Magnetic moments of LiCo2BiO4 (P4/nmm)

The starting structure is that of LiCu2BiO4 (P4/nmm), with Cu replaced by Co.

Method
VASP relaxed the atoms and the lattice in PBE+U, with PBE PAW potentials (Li_sv, O, Co, Bi), a 520 eV cutoff, Gaussian smearing of 0.05 eV, U = 3.32 eV on Co d and 4×4×5 k-points along the computed cell's own vectors. r2SCAN was run once at that geometry, with no U, from the same starting spins. The spins are collinear and spin–orbit coupling is left out, so no moment has an orbital part. An atom's moment is the part within a sphere round it, so the atoms' moments needn't add up to the cell's. In a test, such moments on V to Ni lay typically 0.2 to 0.4 μB from measured ordered moments. In a test, a search of spin orders like the one below ended with antiparallel spins for three in four known antiferromagnets, and with parallel ones for seven in eight ferromagnets.

Computing times, on virtual CPUs of a shared Intel Xeon server
Method | k-points | Work | Runs | Total CPU time
PBE+U (VASP) | 4×4×5 | 1 cell of 16 atoms, relaxed | 14 | 2.1 h
r2SCAN (VASP) | 4×4×5 | 1 cell of 16 atoms, fixed geometry | 1 | 37 min
A total includes any relaxation, mostly from another method's geometry, and further runs for band edges, spin states, other properties or references, whose cells and meshes can differ.

The PBE+U formation energy is against the pure elements, each relaxed by the same method but with no U on Co. It includes the fitted corrections of Wang et al. (2021) that the Materials Project uses: −0.687 eV for each O and −1.638 eV for each Co. In a test on known compounds, such values lay typically 0.05 eV per atom from measured enthalpies, and over 0.18 in one case of ten. It doesn't show whether the crystal is stable against other compounds.

Structure
The crystal is tetragonal (P4/nmm). Its 16-atom cell in POSCAR format:
LiCo2BiO4
1.0
6.9651 0 0
0 6.9651 0
0 0 4.436
Li O Co Bi
2 8 4 2
Direct
0 0 0.5
0.5 0.5 0.5
0.2264 0 0.7827
0 0.7736 0.2173
0.7736 0 0.7827
0.2736 0.5 0.2173
0 0.2264 0.2173
0.5 0.2736 0.7827
0.7264 0.5 0.2173
0.5 0.7264 0.7827
0.25 0.25 0
0.25 0.75 0
0.75 0.75 0
0.75 0.25 0
0 0.5 0.4658
0.5 0 0.5342

Spin moments in μB, in the same order of atoms:
PBE+U: 0.00 0.00 0.00 0.00 0.00 0.00 0.00 0.00 0.00 0.00 2.63 −2.63 2.63 −2.63 0.00 0.00
r2SCAN: 0.00 0.00 0.00 0.00 0.00 0.00 0.00 0.00 0.00 0.00 −2.57 2.57 −2.57 2.57 0.00 0.00

Results
Net spin moment of the 16-atom cell: PBE+U gives 0.00 μB, r2SCAN gives 0.01 μB
Formation energy: PBE+U gives −1.495 eV/atom
Volume: PBE+U gives 13.45 Å³ per atom

In PBE+U the state given has antiparallel spins that cancel, and a gap at the computed k-points. Its spins started with sizes of 4 μB on Co. The crystal was first relaxed from a start with parallel spins, and two other patterns of signs were then tried at that geometry. The lower lay 47 meV per atom of Co below the first state, so it was relaxed in its turn and is the one given. The first had parallel spins, with a net moment of 12.00 μB for this cell. An order that wasn't tried may lie lower. The relaxation kept the symmetry of the atoms and their starting spins. Any distortions of under 0.02 Å were then averaged out.